Relaxed structures from a DFT study of interstitial Au in C (Fd-3m)

They can include metastable forms and reference structures, such as a clean host or a free molecule. Learned potentials proposed many of the starting structures, and made any amorphous part.

A periodic cell (AuC128, charge +3), relaxed in HSE06:
129
Lattice="7.1195 -7.1195 0 7.1195 0 7.1195 0 -7.1195 7.1195" pbc="T T T"
C 1.278 -0.446 1.322
C 6.683 -5.766 1.371
C 4.903 -3.984 1.369
C 3.108 -2.194 1.366
C 7.52 -8.457 2.223
C 5.779 -6.665 2.24
C 4.005 -4.889 2.239
C 2.216 -3.102 2.248
C 6.658 -7.556 3.125
C 4.894 -5.778 3.127
C 8.418 -5.765 3.14
C 3.112 -4.009 3.119
C 6.697 -4.012 3.129
C 4.974 -2.328 3.069
C 1.279 -2.238 3.114
C 2.732 -0.454 3.108
C 7.568 -10.211 4.026
C 9.231 -8.492 4.022
C 5.779 -8.44 4.015
C 4.005 -6.667 4.013
C 7.537 -6.66 4.02
C 2.229 -4.89 4.013
C 5.785 -4.891 4.013
C 4.004 -3.139 3.988
C 4.693 -0.809 4.559
C 6.683 -9.309 4.914
C 4.894 -7.553 4.902
C 8.417 -7.539 4.916
C 3.119 -5.779 4.9
C 6.665 -5.772 4.908
C 1.352 -3.986 4.906
C 4.896 -4.007 4.897
C 8.441 -3.973 4.926
C 3.067 -2.265 4.877
C 6.701 -2.241 4.906
C 10.05 -5.594 5.088
C 11.077 -8.514 5.725
C 5.808 -10.157 5.849
C 9.342 -10.239 5.788
C 4.005 -8.442 5.791
C 7.572 -8.433 5.798
C 2.229 -6.666 5.789
C 5.785 -6.667 5.789
C 9.328 -6.659 5.809
C 4.007 -4.893 5.787
C 7.556 -4.881 5.799
C 5.787 -3.117 5.784
C 7.638 -11.945 5.854
C 6.7 -11.082 6.718
C 4.903 -9.312 6.696
C 8.475 -9.33 6.679
C 3.111 -7.561 6.67
C 6.697 -7.551 6.668
C 10.257 -7.549 6.656
C 1.352 -5.774 6.693
C 4.896 -5.783 6.672
C 8.441 -5.754 6.707
C 3.12 -4.005 6.675
C 6.668 -3.998 6.682
C 4.89 -2.228 6.653
C 8.443 -2.203 6.693
C 6.691 -0.458 6.708
C 12.052 -5.714 6.835
C 10.194 -3.905 6.774
C 5.832 -8.466 7.526
C 4.004 -6.692 7.54
C 7.568 -13.773 7.587
C 5.808 -11.952 7.644
C 9.342 -12.011 7.56
C 4.011 -10.184 7.615
C 7.6 -10.213 7.587
C 11.126 -10.237 7.562
C 12.881 -8.452 7.566
C 2.215 -8.432 7.578
C 9.369 -8.444 7.562
C 7.584 -6.666 7.566
C 11.134 -6.666 7.593
C 5.787 -4.896 7.563
C 9.33 -4.868 7.605
C 7.551 -3.106 7.574
C 4.975 -7.611 8.35
C 3.067 -5.803 8.414
C 6.701 -5.775 8.438
C 8.475 -11.121 8.469
C 6.71 -9.344 8.456
C 10.252 -9.342 8.458
C 8.479 -7.556 8.454
C 12.014 -7.561 8.469
C 10.234 -5.773 8.472
C 4.891 -4.027 8.451
C 8.444 -3.986 8.476
C 6.646 -2.228 8.452
C 5.855 -6.729 9.232
C 9.23 -13.778 9.307
C 11.078 -12.074 9.284
C 5.832 -10.273 9.335
C 12.881 -10.234 9.348
C 4.169 -8.522 9.277
C 7.602 -8.456 9.343
C 7.573 -12.001 9.367
C 9.369 -10.238 9.355
C 11.126 -8.448 9.352
C 9.353 -6.668 9.353
C 7.568 -4.889 9.355
C 4.692 -6.121 9.866
C 10.258 -11.145 10.25
C 8.479 -9.346 10.243
C 12.014 -9.331 10.239
C 6.704 -7.579 10.221
C 10.241 -7.557 10.242
C 8.466 -5.777 10.239
C 6.693 -3.971 10.222
C 4.03 -7.415 10.382
C 9.328 -11.991 11.141
C 7.584 -10.233 11.134
C 11.134 -10.208 11.133
C 5.855 -8.565 11.07
C 9.353 -8.447 11.131
C 7.595 -6.667 11.133
C 13.126 -11.754 11.296
Au 11.89 -13.169 11.744
C 10.234 -9.328 12.026
C 8.466 -7.561 12.022
C 12.053 -10.966 12.085
C 6.823 -5.723 12.077
C 9.329 -10.194 12.931
C 7.567 -8.443 12.909
C 11.058 -11.854 13.067
C 13.124 -13.622 13.166

A periodic cell (AuC128, charge +4, atomic moments summing to 0.7 μB), relaxed in HSE06:
129
Lattice="7.1195 -7.1195 0 7.1195 0 7.1195 0 -7.1195 7.1195" pbc="T T T"
C 1.274 -0.45 1.317
C 6.681 -5.766 1.369
C 4.899 -3.986 1.363
C 3.104 -2.195 1.365
C 7.517 -8.458 2.221
C 5.777 -6.666 2.238
C 4.006 -4.89 2.236
C 2.214 -3.104 2.246
C 6.655 -7.556 3.124
C 4.894 -5.778 3.126
C 8.411 -5.765 3.138
C 3.113 -4.008 3.117
C 6.694 -4.011 3.128
C 4.97 -2.329 3.065
C 1.274 -2.243 3.111
C 2.72 -0.456 3.105
C 7.569 -10.213 4.038
C 9.226 -8.496 4.022
C 5.778 -8.442 4.014
C 4.007 -6.668 4.012
C 7.533 -6.66 4.019
C 2.235 -4.889 4.013
C 5.785 -4.89 4.011
C 4.005 -3.138 3.987
C 4.688 -0.799 4.534
C 6.681 -9.312 4.914
C 4.894 -7.555 4.902
C 8.411 -7.541 4.915
C 3.123 -5.779 4.901
C 6.662 -5.772 4.907
C 1.365 -3.981 4.908
C 4.897 -4.006 4.896
C 8.433 -3.969 4.928
C 3.072 -2.258 4.873
C 6.698 -2.238 4.904
C 10.019 -5.586 5.095
C 11.084 -8.499 5.724
C 5.815 -10.164 5.848
C 9.352 -10.232 5.792
C 4.005 -8.444 5.79
C 7.571 -8.435 5.8
C 2.235 -6.667 5.79
C 5.785 -6.668 5.789
C 9.318 -6.661 5.809
C 4.01 -4.893 5.787
C 7.55 -4.88 5.8
C 5.786 -3.115 5.783
C 7.665 -11.937 5.863
C 6.709 -11.083 6.717
C 4.9 -9.318 6.693
C 8.477 -9.329 6.679
C 3.113 -7.563 6.672
C 6.695 -7.552 6.668
C 10.252 -7.546 6.656
C 1.365 -5.772 6.699
C 4.897 -5.784 6.673
C 8.433 -5.752 6.71
C 3.126 -4.004 6.676
C 6.665 -3.996 6.684
C 4.891 -2.224 6.651
C 8.442 -2.204 6.692
C 6.682 -0.467 6.693
C 12.041 -5.729 6.826
C 10.188 -3.904 6.776
C 5.835 -8.47 7.526
C 4.005 -6.694 7.541
C 7.569 -13.76 7.586
C 5.816 -11.951 7.636
C 9.353 -12.008 7.568
C 4.009 -10.186 7.613
C 7.604 -10.212 7.588
C 11.127 -10.236 7.563
C 12.881 -8.452 7.565
C 2.213 -8.433 7.575
C 9.369 -8.445 7.562
C 7.581 -6.668 7.57
C 11.13 -6.67 7.594
C 5.786 -4.897 7.565
C 9.327 -4.871 7.605
C 7.55 -3.106 7.574
C 4.97 -7.615 8.35
C 3.072 -5.808 8.421
C 6.698 -5.776 8.441
C 8.476 -11.121 8.47
C 6.713 -9.344 8.455
C 10.253 -9.342 8.457
C 8.48 -7.556 8.454
C 12.013 -7.563 8.468
C 10.233 -5.774 8.473
C 4.891 -4.029 8.455
C 8.442 -3.987 8.476
C 6.645 -2.229 8.451
C 5.858 -6.733 9.241
C 9.225 -13.777 9.303
C 11.084 -12.076 9.299
C 5.835 -10.273 9.33
C 12.881 -10.235 9.348
C 4.164 -8.527 9.272
C 7.605 -8.457 9.343
C 7.57 -11.998 9.365
C 9.369 -10.238 9.355
C 11.127 -8.449 9.351
C 9.355 -6.669 9.353
C 7.572 -4.894 9.355
C 4.687 -6.147 9.878
C 8.48 -9.346 10.243
C 12.013 -9.332 10.237
C 6.711 -7.578 10.221
C 10.243 -7.558 10.242
C 8.471 -5.776 10.24
C 6.684 -3.985 10.214
C 10.252 -11.144 10.253
C 4.021 -7.421 10.376
C 9.318 -11.991 11.139
C 7.581 -10.23 11.131
C 11.13 -10.207 11.129
C 5.859 -8.557 11.066
C 9.355 -8.447 11.131
C 7.603 -6.665 11.134
C 13.161 -11.744 11.319
Au 11.874 -13.146 11.769
C 10.233 -9.327 12.025
C 8.471 -7.56 12.023
C 12.041 -10.974 12.07
C 6.846 -5.713 12.088
C 9.327 -10.194 12.929
C 7.572 -8.444 12.905
C 11.039 -11.856 13.065
C 13.16 -13.6 13.176

A periodic cell (AuC128, charge +1), relaxed in HSE06:
129
Lattice="7.1195 -7.1195 0 7.1195 0 7.1195 0 -7.1195 7.1195" pbc="T T T"
C 1.568 -0.314 1.308
C 6.709 -5.779 1.369
C 4.927 -3.983 1.361
C 3.175 -2.195 1.352
C 6.886 -8.551 2.152
C 5.654 -6.628 2.202
C 4.01 -4.859 2.245
C 2.289 -3.089 2.246
C 8.119 -8.146 2.409
C 6.128 -7.79 3.006
C 4.866 -5.737 3.14
C 3.15 -3.977 3.134
C 6.711 -3.979 3.144
C 4.946 -2.201 3.137
C 3.231 -0.398 3.141
C 1.516 -2.192 3.18
Au 7.527 -6.8 3.78
C 7.584 -10.171 4.002
C 3.986 -6.645 4.03
C 2.24 -4.857 4.02
C 5.775 -4.846 4.037
C 4.05 -3.092 4.027
C 5.574 -8.53 4.071
C 9.509 -8.459 4.086
C 6.668 -9.314 4.902
C 4.844 -7.549 4.942
C 10.291 -5.752 4.92
C 3.12 -5.75 4.914
C 1.355 -3.961 4.904
C 4.909 -3.966 4.911
C 8.475 -3.979 4.92
C 3.21 -2.221 4.938
C 6.705 -2.198 4.923
C 4.948 -0.416 4.927
C 8.675 -7.651 5.045
C 6.583 -5.664 5.024
C 7.591 -11.978 5.803
C 5.805 -10.214 5.808
C 9.374 -10.205 5.799
C 4.001 -8.431 5.82
C 7.596 -8.433 5.81
C 11.165 -8.427 5.81
C 2.245 -6.644 5.806
C 5.77 -6.64 5.823
C 9.403 -6.642 5.826
C 4.02 -4.866 5.799
C 7.566 -4.856 5.821
C 5.806 -3.087 5.804
C 6.7 -11.101 6.697
C 4.922 -9.318 6.695
C 8.473 -9.328 6.695
C 3.157 -7.535 6.684
C 6.702 -7.529 6.689
C 10.266 -7.537 6.702
C 4.91 -5.763 6.697
C 8.473 -5.755 6.695
C 12.04 -5.759 6.704
C 1.366 -5.747 6.692
C 3.133 -3.977 6.681
C 6.701 -3.975 6.701
C 10.258 -3.975 6.704
C 4.896 -2.205 6.677
C 8.471 -2.183 6.72
C 6.708 -0.426 6.714
C 12.846 -8.419 7.542
C 7.622 -13.768 7.601
C 5.815 -11.995 7.594
C 9.384 -11.976 7.571
C 4.043 -10.21 7.587
C 7.59 -10.206 7.577
C 11.125 -10.215 7.576
C 2.305 -8.412 7.567
C 5.819 -8.428 7.579
C 9.351 -8.428 7.578
C 4.058 -6.64 7.568
C 7.585 -6.644 7.581
C 11.105 -6.637 7.568
C 5.801 -4.877 7.581
C 9.355 -4.857 7.588
C 7.568 -3.095 7.593
C 8.482 -11.08 8.45
C 11.936 -7.529 8.423
C 3.231 -5.719 8.432
C 6.511 -2.365 8.396
C 6.706 -9.319 8.471
C 10.225 -9.325 8.463
C 4.946 -7.534 8.467
C 8.469 -7.536 8.472
C 6.702 -5.755 8.472
C 10.236 -5.748 8.474
C 4.881 -4.017 8.465
C 8.473 -3.964 8.488
C 9.546 -13.671 9.305
C 7.626 -11.961 9.352
C 11.166 -11.985 9.358
C 12.816 -10.297 9.363
C 5.823 -10.213 9.365
C 9.356 -10.207 9.362
C 4.073 -8.425 9.364
C 7.586 -8.428 9.364
C 11.077 -8.446 9.355
C 5.824 -6.645 9.364
C 9.348 -6.643 9.364
C 7.583 -4.862 9.366
C 8.743 -12.706 10.117
C 6.689 -3.976 10.244
C 10.27 -11.087 10.256
C 11.903 -9.405 10.274
C 8.47 -9.318 10.257
C 6.707 -7.536 10.257
C 10.223 -7.538 10.255
C 8.47 -5.751 10.256
C 4.945 -5.75 10.256
C 9.424 -11.951 11.148
C 11.197 -13.756 11.157
C 12.936 -11.983 11.153
C 7.589 -10.208 11.152
C 11.091 -10.244 11.161
C 5.825 -8.427 11.15
C 9.347 -8.431 11.153
C 7.587 -6.644 11.15
C 12.032 -11.103 12.041
C 8.472 -7.535 12.043
C 6.706 -5.753 12.042
C 10.228 -9.326 12.051
C 12.942 -13.764 12.94
C 11.156 -11.986 12.937
C 9.35 -10.208 12.944
C 7.587 -8.427 12.938

A periodic cell (AuC128, charge -1, atomic moments summing to 1.4 μB), relaxed in HSE06:
129
Lattice="7.1195 -7.1195 0 7.1195 0 7.1195 0 -7.1195 7.1195" pbc="T T T"
C 6.717 -5.772 1.354
C 4.91 -3.987 1.367
C 3.115 -2.181 1.368
C 5.73 -6.725 2.228
C 8.09 -7.729 2.271
C 4.014 -4.88 2.25
C 2.209 -3.103 2.257
C 7.268 -8.768 2.407
C 6.306 -7.884 3.087
C 4.901 -5.777 3.138
C 3.126 -3.985 3.134
C 6.705 -3.971 3.13
C 4.915 -2.197 3.131
C 3.161 -0.393 3.11
C 1.283 -2.332 3.213
Au 7.555 -6.675 3.78
C 9.373 -8.477 4.045
C 4.01 -6.66 4.029
C 2.237 -4.877 4.026
C 5.779 -4.846 4.039
C 4.021 -3.091 4.019
C 7.552 -10.289 4.088
C 5.629 -8.551 4.102
C 4.872 -7.558 4.944
C 3.135 -5.758 4.905
C 10.258 -5.759 4.91
C 1.344 -4.007 4.936
C 4.9 -3.959 4.898
C 8.477 -3.968 4.913
C 3.154 -2.222 4.903
C 6.697 -2.195 4.915
C 4.92 -0.421 4.916
C 6.656 -9.365 4.954
C 6.582 -5.642 5.047
C 8.615 -7.71 5.072
C 7.583 -11.988 5.804
C 5.784 -10.236 5.838
C 9.361 -10.213 5.798
C 7.585 -8.466 5.832
C 4.009 -8.427 5.817
C 11.145 -8.432 5.8
C 9.377 -6.671 5.821
C 2.25 -6.638 5.789
C 5.782 -6.635 5.826
C 4.027 -4.862 5.792
C 7.566 -4.844 5.829
C 5.803 -3.084 5.799
C 6.689 -11.112 6.71
C 4.901 -9.325 6.712
C 8.462 -9.337 6.707
C 3.162 -7.528 6.671
C 6.693 -7.541 6.695
C 10.264 -7.538 6.704
C 4.92 -5.76 6.692
C 8.467 -5.766 6.693
C 12.032 -5.77 6.705
C 1.367 -5.716 6.653
C 3.144 -3.961 6.671
C 6.707 -3.963 6.703
C 10.243 -3.983 6.705
C 4.916 -2.195 6.683
C 8.47 -2.178 6.711
C 6.714 -0.419 6.704
C 7.623 -13.7 7.52
C 9.392 -11.946 7.549
C 2.286 -8.385 7.549
C 5.802 -12.004 7.6
C 4.007 -10.211 7.603
C 7.585 -10.201 7.576
C 11.145 -10.203 7.575
C 5.803 -8.431 7.586
C 9.356 -8.432 7.583
C 12.914 -8.443 7.584
C 7.58 -6.654 7.583
C 11.129 -6.663 7.581
C 4.064 -6.624 7.557
C 5.81 -4.868 7.579
C 9.353 -4.88 7.588
C 7.572 -3.099 7.589
C 1.584 -7.289 8.3
C 8.48 -11.05 8.43
C 11.987 -7.557 8.446
C 3.265 -5.67 8.406
C 6.693 -9.319 8.473
C 10.244 -9.317 8.468
C 4.923 -7.535 8.467
C 8.469 -7.542 8.473
C 6.694 -5.765 8.472
C 10.246 -5.768 8.476
C 4.915 -3.99 8.47
C 8.463 -3.992 8.476
C 6.614 -2.315 8.45
C 9.565 -13.586 9.251
C 7.635 -11.923 9.314
C 11.187 -11.954 9.352
C 12.867 -10.274 9.366
C 5.804 -10.209 9.366
C 9.366 -10.191 9.356
C 4.027 -8.42 9.363
C 7.58 -8.429 9.364
C 11.11 -8.449 9.365
C 5.806 -6.652 9.363
C 9.354 -6.656 9.366
C 7.573 -4.885 9.369
C 8.746 -12.615 10.056
C 10.289 -11.059 10.262
C 11.946 -9.394 10.286
C 8.472 -9.314 10.253
C 6.694 -7.541 10.254
C 10.241 -7.547 10.256
C 4.922 -5.761 10.254
C 8.469 -5.767 10.255
C 6.67 -4.021 10.271
C 11.151 -13.768 11.144
C 9.432 -11.914 11.122
C 7.584 -10.203 11.144
C 5.804 -8.429 11.144
C 9.354 -8.431 11.149
C 7.579 -6.654 11.147
C 12.911 -12.012 11.157
C 11.113 -10.228 11.16
C 10.238 -9.322 12.048
C 8.474 -7.537 12.035
C 6.692 -5.769 12.043
C 12.02 -11.117 12.05
C 12.925 -13.777 12.935
C 11.136 -12.002 12.937
C 9.35 -10.203 12.938
C 7.584 -8.425 12.928

A periodic cell (AuC128, charge +2, atomic moments summing to 0.8 μB), relaxed in DD-RSH-CAM:
129
Lattice="7.1195 -7.1195 0 7.1195 0 7.1195 0 -7.1195 7.1195" pbc="T T T"
C 1.542 -0.331 1.324
C 6.698 -5.768 1.356
C 4.925 -3.978 1.358
C 3.173 -2.196 1.355
C 6.894 -8.562 2.11
C 5.643 -6.605 2.18
C 4.01 -4.856 2.243
C 2.294 -3.096 2.251
C 8.112 -8.186 2.453
C 6.121 -7.769 2.921
C 4.865 -5.733 3.138
C 3.154 -3.982 3.137
C 6.706 -3.974 3.142
C 4.944 -2.2 3.138
C 3.224 -0.401 3.147
C 1.528 -2.216 3.202
Au 7.51 -6.819 3.839
C 7.598 -10.185 4.011
C 3.992 -6.643 4.029
C 2.244 -4.862 4.023
C 5.778 -4.841 4.035
C 4.053 -3.095 4.028
C 5.633 -8.499 4.071
C 9.513 -8.469 4.097
C 6.692 -9.317 4.904
C 4.862 -7.536 4.939
C 3.124 -5.753 4.917
C 10.285 -5.756 4.917
C 1.361 -3.971 4.912
C 4.91 -3.967 4.913
C 8.472 -3.973 4.92
C 3.215 -2.229 4.946
C 6.703 -2.197 4.92
C 4.945 -0.415 4.924
C 6.588 -5.642 5.035
C 8.69 -7.682 5.077
C 7.59 -11.982 5.805
C 5.807 -10.209 5.805
C 9.377 -10.213 5.807
C 4.009 -8.429 5.816
C 7.603 -8.443 5.827
C 11.165 -8.428 5.809
C 2.245 -6.647 5.807
C 5.776 -6.638 5.831
C 9.399 -6.641 5.83
C 4.022 -4.869 5.802
C 7.569 -4.846 5.828
C 5.806 -3.087 5.801
C 6.701 -11.098 6.693
C 4.924 -9.315 6.694
C 8.478 -9.338 6.707
C 3.156 -7.534 6.687
C 6.705 -7.53 6.698
C 10.266 -7.542 6.705
C 1.364 -5.754 6.695
C 4.91 -5.761 6.704
C 8.472 -5.753 6.701
C 12.036 -5.755 6.695
C 3.134 -3.983 6.686
C 6.702 -3.973 6.701
C 10.257 -3.972 6.701
C 4.893 -2.207 6.67
C 8.473 -2.182 6.713
C 6.702 -0.424 6.702
C 12.837 -8.415 7.521
C 7.607 -13.771 7.601
C 5.808 -11.987 7.585
C 9.38 -11.981 7.575
C 4.042 -10.207 7.585
C 7.588 -10.209 7.581
C 11.126 -10.216 7.577
C 2.298 -8.417 7.572
C 5.819 -8.428 7.582
C 9.353 -8.429 7.584
C 4.054 -6.643 7.575
C 7.587 -6.644 7.587
C 11.102 -6.631 7.561
C 5.804 -4.874 7.585
C 9.356 -4.855 7.588
C 7.576 -3.097 7.581
C 11.929 -7.529 8.41
C 3.221 -5.723 8.439
C 6.515 -2.354 8.351
C 8.48 -11.082 8.451
C 6.705 -9.318 8.473
C 10.227 -9.327 8.464
C 4.943 -7.534 8.471
C 8.47 -7.535 8.475
C 6.703 -5.754 8.476
C 10.236 -5.746 8.473
C 4.886 -4.011 8.466
C 8.474 -3.964 8.489
C 9.523 -13.685 9.313
C 7.607 -11.961 9.347
C 11.163 -11.985 9.36
C 12.827 -10.286 9.369
C 5.82 -10.209 9.364
C 9.353 -10.207 9.361
C 4.069 -8.425 9.366
C 7.586 -8.427 9.366
C 11.079 -8.441 9.351
C 5.823 -6.644 9.366
C 9.35 -6.641 9.364
C 7.585 -4.862 9.366
C 8.702 -12.709 10.103
C 10.266 -11.088 10.248
C 6.696 -3.975 10.247
C 11.925 -9.388 10.261
C 8.47 -9.316 10.257
C 6.707 -7.535 10.257
C 10.226 -7.537 10.255
C 8.472 -5.751 10.257
C 4.944 -5.75 10.257
C 7.587 -10.205 11.15
C 5.823 -8.426 11.149
C 7.588 -6.643 11.149
C 11.192 -13.756 11.155
C 9.401 -11.962 11.152
C 12.936 -11.981 11.151
C 11.099 -10.233 11.162
C 9.349 -8.428 11.151
C 12.035 -11.099 12.037
C 10.234 -9.319 12.047
C 8.472 -7.534 12.041
C 6.706 -5.753 12.039
C 12.938 -13.76 12.933
C 11.151 -11.982 12.931
C 9.355 -10.204 12.939
C 7.586 -8.426 12.933

A periodic cell (AuC128, charge +1, atomic moments summing to 1.4 μB), relaxed in DD-RSH-CAM:
129
Lattice="7.1195 -7.1195 0 7.1195 0 7.1195 0 -7.1195 7.1195" pbc="T T T"
C 1.556 -0.337 1.343
C 6.701 -5.776 1.366
C 4.927 -3.981 1.359
C 3.178 -2.197 1.355
C 6.885 -8.557 2.127
C 5.646 -6.608 2.201
C 4.008 -4.855 2.246
C 2.297 -3.09 2.255
C 8.119 -8.2 2.451
C 6.121 -7.777 2.933
C 4.86 -5.731 3.138
C 3.152 -3.979 3.135
C 6.708 -3.977 3.142
C 4.946 -2.2 3.138
C 3.231 -0.4 3.149
C 1.547 -2.197 3.208
Au 7.517 -6.818 3.82
C 7.603 -10.171 4.002
C 3.988 -6.643 4.031
C 2.242 -4.86 4.022
C 5.774 -4.842 4.035
C 4.053 -3.094 4.028
C 5.629 -8.491 4.076
C 9.524 -8.473 4.1
C 6.69 -9.313 4.9
C 4.857 -7.538 4.944
C 3.12 -5.752 4.918
C 10.287 -5.754 4.917
C 1.358 -3.967 4.909
C 4.909 -3.967 4.911
C 8.473 -3.974 4.92
C 3.217 -2.224 4.946
C 6.703 -2.198 4.921
C 4.946 -0.416 4.926
C 6.585 -5.647 5.032
C 8.681 -7.681 5.067
C 7.591 -11.984 5.806
C 5.81 -10.208 5.803
C 9.376 -10.212 5.804
C 4.007 -8.427 5.819
C 7.601 -8.442 5.824
C 11.161 -8.432 5.805
C 2.243 -6.649 5.81
C 5.773 -6.637 5.83
C 9.396 -6.64 5.825
C 4.02 -4.869 5.802
C 7.565 -4.847 5.826
C 5.8 -3.087 5.798
C 6.701 -11.1 6.694
C 4.925 -9.315 6.694
C 8.477 -9.336 6.704
C 3.154 -7.537 6.69
C 6.705 -7.529 6.696
C 10.263 -7.541 6.702
C 1.36 -5.76 6.701
C 4.91 -5.762 6.703
C 8.471 -5.751 6.699
C 12.039 -5.758 6.699
C 3.129 -3.984 6.685
C 6.7 -3.971 6.701
C 10.258 -3.972 6.701
C 4.88 -2.205 6.658
C 8.472 -2.182 6.717
C 6.698 -0.436 6.71
C 12.832 -8.45 7.512
C 7.609 -13.787 7.616
C 5.812 -11.994 7.59
C 9.379 -11.984 7.575
C 4.044 -10.208 7.586
C 7.589 -10.209 7.58
C 11.121 -10.218 7.572
C 2.3 -8.416 7.577
C 5.821 -8.428 7.581
C 9.352 -8.429 7.582
C 4.056 -6.642 7.574
C 7.586 -6.642 7.585
C 11.105 -6.635 7.565
C 5.801 -4.874 7.583
C 9.355 -4.851 7.589
C 7.562 -3.087 7.585
C 6.486 -2.338 8.339
C 11.935 -7.54 8.413
C 3.225 -5.725 8.44
C 8.479 -11.082 8.45
C 6.706 -9.318 8.473
C 10.226 -9.327 8.463
C 4.946 -7.533 8.47
C 8.47 -7.534 8.474
C 6.703 -5.751 8.474
C 10.236 -5.745 8.473
C 4.88 -4.016 8.465
C 8.471 -3.955 8.49
C 9.535 -13.684 9.309
C 7.613 -11.961 9.346
C 12.829 -10.284 9.341
C 11.163 -11.985 9.357
C 5.822 -10.211 9.365
C 9.354 -10.206 9.361
C 4.073 -8.425 9.365
C 7.586 -8.426 9.366
C 11.079 -8.442 9.352
C 5.825 -6.642 9.365
C 9.349 -6.64 9.364
C 7.585 -4.856 9.364
C 8.711 -12.71 10.102
C 6.696 -3.964 10.236
C 10.267 -11.087 10.251
C 11.927 -9.388 10.257
C 8.471 -9.317 10.257
C 6.707 -7.534 10.258
C 10.226 -7.537 10.255
C 4.946 -5.747 10.256
C 8.471 -5.748 10.256
C 9.406 -11.958 11.149
C 12.94 -11.975 11.148
C 7.587 -10.206 11.15
C 5.825 -8.426 11.149
C 7.588 -6.642 11.149
C 11.196 -13.754 11.156
C 11.102 -10.231 11.158
C 9.349 -8.428 11.152
C 12.037 -11.097 12.036
C 10.234 -9.32 12.047
C 8.471 -7.535 12.043
C 6.705 -5.752 12.04
C 12.94 -13.764 12.938
C 11.155 -11.982 12.932
C 9.354 -10.204 12.941
C 7.586 -8.427 12.935

A periodic cell (AuC128, atomic moments summing to 0.6 μB), relaxed in DD-RSH-CAM:
129
Lattice="7.1195 -7.1195 0 7.1195 0 7.1195 0 -7.1195 7.1195" pbc="T T T"
C 1.563 -0.337 1.342
C 6.699 -5.786 1.379
C 4.928 -3.985 1.36
C 3.181 -2.197 1.354
C 6.878 -8.542 2.159
C 5.626 -6.63 2.204
C 4.006 -4.857 2.246
C 2.301 -3.091 2.255
C 8.131 -8.2 2.444
C 6.123 -7.756 2.992
C 4.853 -5.735 3.135
C 3.154 -3.98 3.134
C 6.71 -3.983 3.144
C 4.949 -2.203 3.137
C 3.24 -0.399 3.145
C 1.556 -2.19 3.2
Au 7.532 -6.816 3.783
C 7.601 -10.162 3.998
C 3.982 -6.643 4.033
C 2.24 -4.856 4.023
C 5.772 -4.85 4.035
C 4.055 -3.096 4.029
C 5.592 -8.508 4.066
C 9.531 -8.468 4.098
C 6.677 -9.308 4.895
C 4.845 -7.548 4.942
C 3.115 -5.753 4.919
C 10.293 -5.75 4.918
C 1.353 -3.963 4.907
C 4.91 -3.971 4.909
C 8.475 -3.98 4.919
C 3.218 -2.223 4.942
C 6.705 -2.2 4.922
C 4.949 -0.416 4.926
C 8.684 -7.656 5.042
C 6.576 -5.665 5.02
C 7.592 -11.984 5.808
C 5.811 -10.21 5.803
C 9.375 -10.209 5.8
C 4.001 -8.428 5.819
C 7.602 -8.431 5.808
C 11.161 -8.432 5.804
C 2.24 -6.647 5.813
C 5.766 -6.637 5.823
C 9.402 -6.642 5.821
C 4.018 -4.869 5.801
C 7.561 -4.855 5.817
C 5.801 -3.089 5.799
C 6.701 -11.103 6.696
C 4.923 -9.317 6.691
C 8.472 -9.331 6.694
C 3.154 -7.539 6.69
C 6.703 -7.528 6.685
C 10.262 -7.537 6.697
C 1.358 -5.76 6.706
C 4.907 -5.766 6.701
C 8.471 -5.752 6.691
C 12.039 -5.761 6.702
C 3.126 -3.983 6.684
C 6.699 -3.971 6.702
C 10.258 -3.973 6.702
C 4.879 -2.204 6.659
C 8.47 -2.182 6.721
C 6.699 -0.438 6.717
C 12.829 -8.45 7.519
C 7.611 -13.79 7.624
C 5.815 -12 7.594
C 9.379 -11.985 7.577
C 4.046 -10.21 7.586
C 7.59 -10.209 7.577
C 11.118 -10.218 7.571
C 2.303 -8.413 7.577
C 5.822 -8.429 7.576
C 9.35 -8.429 7.577
C 4.055 -6.641 7.572
C 7.585 -6.642 7.579
C 11.101 -6.641 7.563
C 5.798 -4.874 7.58
C 9.352 -4.854 7.587
C 7.557 -3.081 7.595
C 11.93 -7.533 8.416
C 3.23 -5.725 8.44
C 6.482 -2.323 8.358
C 8.479 -11.085 8.454
C 6.707 -9.32 8.47
C 10.224 -9.324 8.464
C 4.95 -7.533 8.466
C 8.468 -7.534 8.47
C 6.703 -5.75 8.469
C 10.234 -5.747 8.471
C 4.881 -4.011 8.465
C 8.471 -3.953 8.489
C 9.547 -13.678 9.311
C 12.825 -10.28 9.343
C 7.624 -11.968 9.356
C 11.167 -11.981 9.355
C 5.824 -10.216 9.364
C 9.356 -10.207 9.361
C 4.079 -8.425 9.364
C 7.587 -8.428 9.364
C 11.077 -8.443 9.354
C 5.826 -6.64 9.364
C 9.345 -6.64 9.363
C 7.583 -4.854 9.363
C 8.748 -12.712 10.125
C 6.696 -3.958 10.235
C 10.274 -11.082 10.26
C 11.914 -9.393 10.271
C 8.471 -9.318 10.257
C 6.709 -7.534 10.255
C 10.222 -7.536 10.255
C 4.948 -5.744 10.254
C 8.469 -5.746 10.256
C 12.942 -11.973 11.147
C 9.429 -11.946 11.143
C 5.827 -8.427 11.149
C 7.587 -6.641 11.15
C 11.202 -13.753 11.156
C 7.589 -10.21 11.151
C 11.099 -10.234 11.156
C 9.347 -8.427 11.153
C 12.037 -11.098 12.038
C 10.229 -9.324 12.049
C 8.47 -7.535 12.045
C 6.706 -5.751 12.041
C 12.943 -13.766 12.941
C 11.158 -11.984 12.934
C 9.35 -10.206 12.942
C 7.585 -8.428 12.939
